Relaxed structures: InGa6As6Sb

In InGa6As6Sb, one Ga atom in 18 (site 5 of 6) was replaced by Si, Cd or Sn. All runs used one cell of 42 atoms, in which the atoms and the lattice relaxed.

InGa6As6Sb (Cm), relaxed in r2SCAN:
{"group": "Cm", "cell": {"a": 7.101, "b": 4.099, "c": 23.623, "beta": 95.76}, "sites": [["As", "2a", 0.0361, 0.5, 0.6084], ["As", "2a", 0.1111, 0, 0.3331], ["As", "2a", 0.2488, 0, 0.7464], ["As", "2a", 0.3235, 0.5, 0.4704], ["As", "2a", 0.3926, 0, 0.1776], ["As", "2a", 0.4614, 0.5, 0.8843], ["Ga", "2a", 0.0709, 0.5, 0.7129], ["Ga", "2a", 0.1457, 0, 0.4372], ["Ga", "2a", 0.2147, 0.5, 0.1442], ["Ga", "2a", 0.2836, 0, 0.8509], ["Ga", "2a", 0.3583, 0.5, 0.575], ["Ga", "2a", 0.496, 0.5, 0.9883], ["In", "2a", 0.4301, 0, 0.2901], ["Sb", "2a", 0.1771, 0.5, 0.0314]]}

InGa6As6Sb (Cm), relaxed in PBEsol:
{"group": "Cm", "cell": {"a": 7.085, "b": 4.09, "c": 23.578, "beta": 95.76}, "sites": [["As", "2a", 0.0361, 0.5, 0.6083], ["As", "2a", 0.1111, 0, 0.333], ["As", "2a", 0.2487, 0, 0.7463], ["As", "2a", 0.3234, 0.5, 0.4703], ["As", "2a", 0.3926, 0, 0.1777], ["As", "2a", 0.4614, 0.5, 0.8843], ["Ga", "2a", 0.0709, 0.5, 0.7129], ["Ga", "2a", 0.1457, 0, 0.4371], ["Ga", "2a", 0.2148, 0.5, 0.1444], ["Ga", "2a", 0.2836, 0, 0.8509], ["Ga", "2a", 0.3583, 0.5, 0.5749], ["Ga", "2a", 0.496, 0.5, 0.9882], ["In", "2a", 0.43, 0, 0.2899], ["Sb", "2a", 0.1772, 0.5, 0.0317]]}

Si substituting for Ga (site 5 of 6) in InGa6As6Sb (Cm), 1 in 18, relaxed in r2SCAN:
42
Lattice="6.1731 3.5607 -0.0022 -6.1731 3.5607 -0.0022 0 -2.3883 23.404" pbc="T T T"
Sb -2.062 1.19 0.727
Sb 2.062 1.19 0.727
Sb 0 4.747 0.725
Ga -2.063 1.188 3.371
Ga 2.063 1.188 3.371
Ga 0 4.741 3.369
As -4.126 2.379 4.147
As 0 2.362 4.144
As 4.126 2.379 4.147
In -4.114 2.366 6.776
In 0 2.368 6.773
In 4.114 2.366 6.776
As -2.057 3.553 7.773
As 2.057 3.553 7.773
As 0 -0.007 7.864
Si 0 -0.004 10.228
Ga -2.056 3.556 10.198
Ga 2.056 3.556 10.198
As -2.004 1.145 10.993
As 2.004 1.145 10.993
As 0 4.802 10.992
Ga -2.035 1.166 13.487
Ga 2.035 1.166 13.487
Ga 0 4.765 13.486
As -4.102 2.358 14.228
As 0 2.381 14.228
As 4.102 2.358 14.228
Ga -4.11 2.36 16.706
Ga 0 2.368 16.706
Ga 4.11 2.36 16.706
As 0 -0.012 17.45
As -2.057 3.55 17.463
As 2.057 3.55 17.463
Ga 0 -0.013 19.92
Ga -2.057 3.549 19.927
Ga 2.057 3.549 19.927
As -2.057 1.174 20.688
As 2.057 1.174 20.688
As 0 4.737 20.691
Ga -2.057 1.174 23.131
Ga 2.057 1.174 23.131
Ga 0 4.737 23.138

Si substituting for Ga (site 5 of 6) in InGa6As6Sb (Cm), 1 in 18, relaxed in PBEsol:
42
Lattice="6.1584 3.5545 -0.0027 -6.1584 3.5545 -0.0027 0 -2.3875 23.3469" pbc="T T T"
Sb -2.058 1.188 0.73
Sb 2.058 1.188 0.73
Sb 0 4.738 0.727
Ga -2.06 1.186 3.366
Ga 2.06 1.186 3.366
Ga 0 4.731 3.363
As -4.117 2.375 4.134
As 0 2.357 4.131
As 4.117 2.375 4.134
In -4.105 2.361 6.754
In 0 2.363 6.751
In 4.105 2.361 6.754
As -2.052 3.546 7.748
As 2.052 3.546 7.748
As 0 -0.007 7.836
Si 0 -0.006 10.2
Ga -2.052 3.547 10.171
Ga 2.052 3.547 10.171
As -2.001 1.142 10.966
As 2.001 1.142 10.966
As 0 4.791 10.963
Ga -2.029 1.161 13.456
Ga 2.029 1.161 13.456
Ga 0 4.756 13.453
As -4.09 2.352 14.193
As 0 2.377 14.192
As 4.09 2.352 14.193
Ga -4.1 2.353 16.667
Ga 0 2.362 16.667
Ga 4.1 2.353 16.667
As 0 -0.014 17.406
As -2.052 3.541 17.421
As 2.052 3.541 17.421
Ga 0 -0.017 19.874
Ga -2.052 3.54 19.883
Ga 2.052 3.54 19.883
As -2.052 1.17 20.634
As 2.052 1.17 20.634
As 0 4.727 20.64
Ga -2.051 1.167 23.074
Ga 2.051 1.167 23.074
Ga 0 4.724 23.083

Cd substituting for Ga (site 5 of 6) in InGa6As6Sb (Cm), 1 in 18, relaxed in r2SCAN:
42
Lattice="6.1599 3.5557 0.0024 -6.1599 3.5557 0.0024 0 -2.3547 23.6028" pbc="T T T"
Sb -2.047 1.183 0.729
Sb 2.047 1.183 0.729
Sb 0 4.744 0.732
Ga -2.047 1.182 3.393
Ga 2.047 1.182 3.393
Ga 0 4.747 3.396
As -4.094 2.362 4.168
As 0 2.384 4.172
As 4.094 2.362 4.168
In -4.093 2.365 6.831
In 0 2.388 6.836
In 4.093 2.365 6.831
As 0 -0.002 7.742
As -2.054 3.556 7.895
As 2.054 3.556 7.895
Cd 0 0.009 10.348
Ga -2.054 3.566 10.383
Ga 2.054 3.566 10.383
As -2.148 1.247 11.151
As 2.148 1.247 11.151
As 0 4.637 11.153
Ga -2.082 1.215 13.585
Ga 2.082 1.215 13.585
Ga 0 4.724 13.587
As -4.124 2.393 14.387
As 0 2.363 14.386
As 4.124 2.393 14.387
Ga -4.115 2.389 16.831
Ga 0 2.376 16.831
Ga 4.115 2.389 16.831
As 0 0.014 17.636
As -2.054 3.568 17.617
As 2.054 3.568 17.617
Ga 0 0.016 20.079
Ga -2.055 3.569 20.067
Ga 2.055 3.569 20.067
As -2.055 1.199 20.865
As 2.055 1.199 20.865
As 0 4.752 20.858
Ga -2.055 1.203 23.304
Ga 2.055 1.203 23.304
Ga 0 4.756 23.293

Cd substituting for Ga (site 5 of 6) in InGa6As6Sb (Cm), 1 in 18, relaxed in PBEsol:
42
Lattice="6.1497 3.5502 0.0025 -6.1497 3.5502 0.0025 0 -2.3504 23.5184" pbc="T T T"
Sb -2.044 1.181 0.736
Sb 2.044 1.181 0.736
Sb 0 4.737 0.739
Ga -2.042 1.18 3.39
Ga 2.042 1.18 3.39
Ga 0 4.741 3.393
As -4.087 2.36 4.154
As 0 2.381 4.158
As 4.087 2.36 4.154
In -4.087 2.362 6.805
In 0 2.384 6.81
In 4.087 2.362 6.805
As 0 -0.001 7.724
As -2.051 3.552 7.865
As 2.051 3.552 7.865
Cd 0 0.009 10.311
Ga -2.051 3.56 10.346
Ga 2.051 3.56 10.346
As -2.135 1.24 11.1
As 2.135 1.24 11.1
As 0 4.642 11.101
Ga -2.076 1.212 13.534
Ga 2.076 1.212 13.534
Ga 0 4.718 13.536
As -4.117 2.39 14.327
As 0 2.36 14.326
As 4.117 2.39 14.327
Ga -4.108 2.385 16.771
Ga 0 2.373 16.771
Ga 4.108 2.385 16.771
As 0 0.014 17.569
As -2.051 3.563 17.55
As 2.051 3.563 17.55
Ga 0 0.016 20.012
Ga -2.052 3.563 20
Ga 2.052 3.563 20
As -2.052 1.198 20.79
As 2.052 1.198 20.79
As 0 4.745 20.781
Ga -2.052 1.202 23.227
Ga 2.052 1.202 23.227
Ga 0 4.749 23.214

Sn substituting for Ga (site 5 of 6) in InGa6As6Sb (Cm), 1 in 18, relaxed in r2SCAN:
42
Lattice="6.1996 3.5777 -0.0012 -6.1996 3.5777 -0.0012 0 -2.3931 23.5439" pbc="T T T"
Sb -2.064 1.192 0.707
Sb 2.064 1.192 0.707
Sb 0 4.773 0.706
Ga -2.064 1.189 3.355
Ga 2.064 1.189 3.355
Ga 0 4.77 3.354
As -4.128 2.38 4.124
As 0 2.389 4.124
As 4.128 2.38 4.124
In -4.094 2.357 6.757
In 0 2.424 6.757
In 4.094 2.357 6.757
As 0 -0.006 7.672
As -2.067 3.572 7.82
As 2.067 3.572 7.82
Sn 0 0.003 10.29
Ga -2.065 3.574 10.263
Ga 2.065 3.574 10.263
As -2.197 1.258 11.14
As 2.197 1.258 11.14
As 0 4.628 11.135
Ga -2.081 1.196 13.624
Ga 2.081 1.196 13.624
Ga 0 4.753 13.621
As -4.142 2.387 14.364
As 0 2.372 14.361
As 4.142 2.387 14.364
Ga -4.138 2.383 16.841
Ga 0 2.375 16.839
Ga 4.138 2.383 16.841
As 0 -0.004 17.598
As -2.067 3.572 17.584
As 2.067 3.572 17.584
Ga 0 -0.006 20.06
Ga -2.067 3.57 20.05
Ga 2.067 3.57 20.05
As -2.068 1.187 20.821
As 2.068 1.187 20.821
As 0 4.763 20.815
Ga -2.068 1.186 23.269
Ga 2.068 1.186 23.269
Ga 0 4.762 23.261

Sn substituting for Ga (site 5 of 6) in InGa6As6Sb (Cm), 1 in 18, relaxed in PBEsol:
42
Lattice="6.1877 3.5715 -0.0017 -6.1877 3.5715 -0.0017 0 -2.3925 23.472" pbc="T T T"
Sb -2.06 1.19 0.709
Sb 2.06 1.19 0.709
Sb 0 4.764 0.708
Ga -2.061 1.187 3.348
Ga 2.061 1.187 3.348
Ga 0 4.761 3.346
As -4.121 2.377 4.108
As 0 2.384 4.108
As 4.121 2.377 4.108
In -4.084 2.35 6.73
In 4.084 2.35 6.73
In 0 2.422 6.73
As 0 -0.007 7.638
As -2.063 3.565 7.788
As 2.063 3.565 7.788
Sn 0 0 10.246
Ga -2.061 3.568 10.226
Ga 2.061 3.568 10.226
As -2.182 1.25 11.104
As 2.182 1.25 11.104
As 0 4.627 11.101
Ga -2.071 1.189 13.587
Ga 2.071 1.189 13.587
Ga 0 4.748 13.585
As -4.131 2.38 14.318
As 0 2.369 14.316
As 4.131 2.38 14.318
Ga -4.129 2.375 16.795
Ga 0 2.369 16.793
Ga 4.129 2.375 16.795
As 0 -0.007 17.544
As -2.063 3.563 17.532
As 2.063 3.563 17.532
Ga 0 -0.009 20.008
Ga -2.063 3.561 19.998
Ga 2.063 3.561 19.998
As 0 4.751 20.747
As -2.064 1.182 20.753
As 2.064 1.182 20.753
Ga -2.063 1.18 23.197
Ga 2.063 1.18 23.197
Ga 0 4.75 23.188
